Relaxed structures: NbWS2Se2

In a sheet of NbWS2Se2, every Nb atom was replaced by Ti, V or Ta. Each began in the structure of NbWS2Se2, and the atoms and the in-plane lattice relaxed within its symmetry.

A sheet of NbWS2Se2, relaxed in PW91 (VASP):
6
Lattice="5.7999 0 0 0 3.3418 0 0 0 16.3697" pbc="T T F"
Se 3.901 0 6.491
S 0.932 1.671 6.648
W 0.035 0 8.183
Nb 2.866 1.671 8.183
S 0.932 1.671 9.718
Se 3.901 0 9.875

A sheet of TiWS2Se2, relaxed in PBEsol (Quantum ESPRESSO):
6
Lattice="5.7254 0 0 0 3.2464 0 0 0 16.3287" pbc="T T F"
Se 3.822 0 6.497
S 0.938 1.623 6.653
W 0.023 0 8.164
Ti 2.86 1.623 8.164
S 0.938 1.623 9.676
Se 3.822 0 9.832

A sheet of TiWS2Se2, relaxed in PBE (CP2K):
6
Lattice="5.8293 0 0 0 3.2989 0 0 0 16.3287" pbc="T T F"
Se 3.902 0 6.495
S 0.945 1.649 6.646
W 0.037 0 8.164
Ti 2.898 1.649 8.164
S 0.945 1.649 9.682
Se 3.902 0 9.834

A sheet of VWS2Se2, relaxed in PBEsol (Quantum ESPRESSO):
6
Lattice="5.5633 0 0 0 3.2101 0 0 0 16.3117" pbc="T T F"
Se 3.677 0 6.552
S 0.958 1.605 6.628
W 0.059 0 8.156
V 2.724 1.605 8.156
S 0.958 1.605 9.684
Se 3.677 0 9.76

A sheet of VWS2Se2, relaxed in PBE (CP2K):
6
Lattice="5.6657 0 0 0 3.2565 0 0 0 16.3117" pbc="T T F"
Se 3.754 0 6.536
S 0.967 1.628 6.631
W 0.058 0 8.156
V 2.777 1.628 8.156
S 0.967 1.628 9.681
Se 3.754 0 9.776

A sheet of TaWS2Se2, relaxed in PBEsol (Quantum ESPRESSO):
6
Lattice="5.7051 0 0 0 3.2914 0 0 0 16.3796" pbc="T T F"
Se 3.833 0 6.511
S 0.921 1.646 6.654
W 0.041 0 8.19
Ta 2.813 1.646 8.19
S 0.921 1.646 9.726
Se 3.833 0 9.869

A sheet of TaWS2Se2, relaxed in PW91 (VASP):
6
Lattice="5.8017 0 0 0 3.3469 0 0 0 16.3796" pbc="T T F"
Se 3.901 0 6.51
S 0.934 1.673 6.642
W 0.055 0 8.19
Ta 2.844 1.673 8.19
S 0.934 1.673 9.738
Se 3.901 0 9.869

A sheet of VWS2Se2, held on the lattice of NbWS2Se2, relaxed in PBEsol (Quantum ESPRESSO):
6
Lattice="5.7043 0 0 0 3.2874 0 0 0 16.3697" pbc="T T F"
Se 3.776 0 6.609
S 0.977 1.644 6.679
W 0.065 0 8.183
V 2.787 1.644 8.183
S 0.977 1.644 9.686
Se 3.776 0 9.757

A sheet of VWS2Se2, held on the lattice of NbWS2Se2, relaxed in PBE (CP2K):
6
Lattice="5.7943 0 0 0 3.3319 0 0 0 16.3697" pbc="T T F"
Se 3.844 0 6.591
S 0.983 1.666 6.677
W 0.067 0 8.183
V 2.832 1.666 8.183
S 0.983 1.666 9.689
Se 3.844 0 9.775
